Relaxed structures: CoInNi4

In CoInNi4, every Ni atom was replaced by Al, Cu, Ru or Pd. Each began in the structure of CoInNi4, and the atoms and the lattice relaxed within its symmetry.

CoInRu4 (Pm), held on the lattice of CoInNi4, relaxed in PBEsol:
{"group": "Pm", "cell": {"a": 4.318, "b": 2.668, "c": 6.213, "beta": 92.91}, "sites": [["Co", "1a", 0.6594, 0, 0.3459], ["In", "1b", 0.521, 0.5, 0.0149], ["Ru", "1a", 0.018, 0, 0.9955], ["Ru", "1a", 0.3317, 0, 0.6542], ["Ru", "1b", 0.1371, 0.5, 0.3369], ["Ru", "1b", 0.8329, 0.5, 0.6527]]}
